Relaxed structures: SrTeO3

In SrTeO3, every Sr atom was replaced by Ca, Mn or Pb. Each began in the structure of SrTeO3, and the atoms and the lattice relaxed within its symmetry.

SrTeO3 (P21/c), relaxed in r2SCAN (VASP):
{"group": "P2_1/c", "cell": {"a": 6.794, "b": 7.241, "c": 8.707, "beta": 126.69}, "sites": [["O", "4e", 0.0887, 0.6842, 0.9799], ["O", "4e", 0.2238, 0.0293, 0.9375], ["O", "4e", 0.394, 0.5904, 0.8188], ["Sr", "4e", 0.1384, 0.129, 0.369], ["Te", "4e", 0.3734, 0.6696, 0.6051]]}

SrTeO3 (P21/c), relaxed in PBEsol (VASP):
{"group": "P2_1/c", "cell": {"a": 6.735, "b": 7.193, "c": 8.507, "beta": 125.36}, "sites": [["O", "4e", 0.0837, 0.6889, 0.9754], ["O", "4e", 0.2305, 0.0304, 0.9274], ["O", "4e", 0.4042, 0.5845, 0.8193], ["Sr", "4e", 0.1377, 0.1267, 0.3685], ["Te", "4e", 0.3768, 0.6718, 0.598]]}

CaTeO3 (P21/c), relaxed in r2SCAN (VASP):
{"group": "P2_1/c", "cell": {"a": 6.509, "b": 6.955, "c": 8.53, "beta": 127.2}, "sites": [["Ca", "4e", 0.1377, 0.1214, 0.3717], ["O", "4e", 0.0781, 0.6794, 0.9781], ["O", "4e", 0.211, 0.0358, 0.9284], ["O", "4e", 0.3996, 0.5851, 0.8252], ["Te", "4e", 0.3762, 0.6681, 0.6056]]}

MnTeO3 (P21/c), spin-polarized, not the ground state, relaxed in r2SCAN (VASP):
{"group": "P2_1/c", "cell": {"a": 7.423, "b": 6.049, "c": 8.007, "beta": 114.67}, "sites": [["Mn", "4e", 0.0797, 0.1076, 0.3506], ["O", "4e", 0.1359, 0.0549, 0.8846], ["O", "4e", 0.1482, 0.6421, 0.0482], ["O", "4e", 0.3078, 0.0127, 0.2799], ["Te", "4e", 0.3201, 0.6198, 0.5762]]}

MnTeO3 (P21/c), spin-polarized, not the ground state, relaxed in PBEsol (VASP):
{"group": "P2_1/c", "cell": {"a": 7.194, "b": 5.96, "c": 7.998, "beta": 115.03}, "sites": [["Mn", "4e", 0.0812, 0.1046, 0.351], ["O", "4e", 0.1353, 0.0569, 0.8846], ["O", "4e", 0.1552, 0.6343, 0.0552], ["O", "4e", 0.3179, 0.0177, 0.2857], ["Te", "4e", 0.3322, 0.6202, 0.5803]]}

PbTeO3 (P21/c), relaxed in PBEsol (VASP):
{"group": "P2_1/c", "cell": {"a": 6.724, "b": 7.411, "c": 8.165, "beta": 121.44}, "sites": [["O", "4e", 0.0995, 0.6773, 0.9793], ["O", "4e", 0.243, 0.0004, 0.9029], ["O", "4e", 0.3833, 0.585, 0.7975], ["Pb", "4e", 0.1165, 0.1113, 0.3539], ["Te", "4e", 0.3861, 0.6872, 0.5871]]}

CaTeO3 (P21/c), held on the lattice of SrTeO3, relaxed in r2SCAN (VASP):
{"group": "P2_1/c", "cell": {"a": 6.794, "b": 7.241, "c": 8.707, "beta": 126.69}, "sites": [["Ca", "4e", 0.152, 0.1074, 0.3869], ["O", "4e", 0.0946, 0.6776, 0.9985], ["O", "4e", 0.1777, 0.0348, 0.9164], ["O", "4e", 0.4039, 0.5691, 0.8204], ["Te", "4e", 0.3549, 0.6541, 0.5958]]}

CaTeO3 (P21/c), held on the lattice of SrTeO3, relaxed in PBEsol (VASP):
{"group": "P2_1/c", "cell": {"a": 6.734, "b": 7.193, "c": 8.507, "beta": 125.36}, "sites": [["Ca", "4e", 0.1484, 0.1074, 0.3838], ["O", "4e", 0.0896, 0.6788, 0.9936], ["O", "4e", 0.186, 0.0355, 0.9113], ["O", "4e", 0.4075, 0.5673, 0.8215], ["Te", "4e", 0.3581, 0.6578, 0.5918]]}
